Ag4CoNi3O8 (C2/m)

The starting structure is that of LiNiO2 (C2/m), with the Ni on one of its sites replaced by Co, and Li replaced by Ag.

Method
VASP relaxed the atoms and the lattice in PBE+U, with PBE PAW potentials (O, Co, Ni_pv, Ag), a 520 eV cutoff, Gaussian smearing of 0.05 eV, U = 3.32 eV on Co d, U = 6.2 eV on Ni d and 5×5×5 k-points along the computed cell's own vectors. r2SCAN was run once at that geometry, with no U, from the same starting spins. The spins are collinear and spin–orbit coupling is left out, so no moment has an orbital part. An atom's moment is the part within a sphere round it, so the atoms' moments needn't add up to the cell's. In a test, such moments on V to Ni lay typically 0.2 to 0.4 μB from measured ordered moments. In a test, a search of spin orders like the one below ended with antiparallel spins for three in four known antiferromagnets, and with parallel ones for seven in eight ferromagnets.

Computing times, on virtual CPUs of a shared Intel Xeon server
Method | k-points | Work | Runs | Total CPU time
PBE+U (VASP) | 5×5×5 | 1 cell of 16 atoms, relaxed | 28 | 20 h
r2SCAN (VASP) | 5×5×5 | 1 cell of 16 atoms, fixed geometry | 1 | 1.9 h
A total includes any relaxation, mostly from another method's geometry, and further runs for band edges, spin states, other properties or references, whose cells and meshes can differ.

A machine-learned potential finds that the relaxed structure, once disturbed, distorts and gains about 14 meV per atom or more. In a metal, r2SCAN tends to overstate moments. The PBE+U formation energy is against the pure elements, each relaxed by the same method but with no U on Co or Ni. It includes the fitted corrections of Wang et al. (2021) that the Materials Project uses: −0.687 eV for each O, −1.638 eV for each Co and −2.541 eV for each Ni. In a test on known compounds, such values lay typically 0.05 eV per atom from measured enthalpies, and over 0.18 in one case of ten. It doesn't show whether the crystal is stable against other compounds.

Results
Property | Method and value
Net spin moment of the 16-atom cell | PBE+U gives 0.88 μB, r2SCAN gives 0.87 μB
Formation energy | PBE+U gives −0.732 eV/atom
Volume | PBE+U gives 10.99 Å³ per atom

In PBE+U the state given has antiparallel spins that don't cancel, and no gap or one of under 0.1 eV. Its spins started with sizes of 1 μB on Ni. The crystal was first relaxed from a start with parallel spins, and two other patterns of signs were then tried at that geometry. The lower lay 4 meV per atom of Ni below the first state, so it was relaxed in its turn and is the one given. The first had parallel spins, with a net moment of 3.00 μB for this cell. So small a difference leaves the true order open. The same was done from high starting moments on Co and Ni, which ended 3 meV per atom higher, with up to 2.9 μB on Co or Ni. The relaxation kept the symmetry of the atoms and their starting spins. Any distortions of under 0.02 Å were then averaged out.

Structure
The crystal is monoclinic (C2/m). Its 16-atom cell in POSCAR format:
Ag4CoNi3O8
1.0
5.211 -3.2677 -0.0278
5.211 3.2677 -0.0278
-3.588 0 5.1826
O Co Ni Ag
8 1 3 4
Direct
0.2293 0.2293 0.6871
0.1906 0.7971 0.7268
0.2418 0.2418 0.2786
0.2029 0.8094 0.2732
0.7971 0.1906 0.7268
0.7582 0.7582 0.7214
0.8094 0.2029 0.2732
0.7707 0.7707 0.3129
0 0 0.5
0 0 0
0.5 0 0.5
0 0.5 0.5
0.5 0.5 0
0.5 0.5 0.5
0.5 0 0
0 0.5 0

Spin moments in μB, in the same order of atoms:
PBE+U: −0.12 −0.03 −0.05 −0.03 −0.03 −0.05 −0.03 −0.12 −0.02 −1.70 1.70 1.70 −0.01 0.22 −0.26 −0.26
r2SCAN: −0.05 −0.02 −0.02 −0.02 −0.02 −0.02 −0.02 −0.05 −0.06 −1.45 1.42 1.42 −0.01 0.18 −0.20 −0.20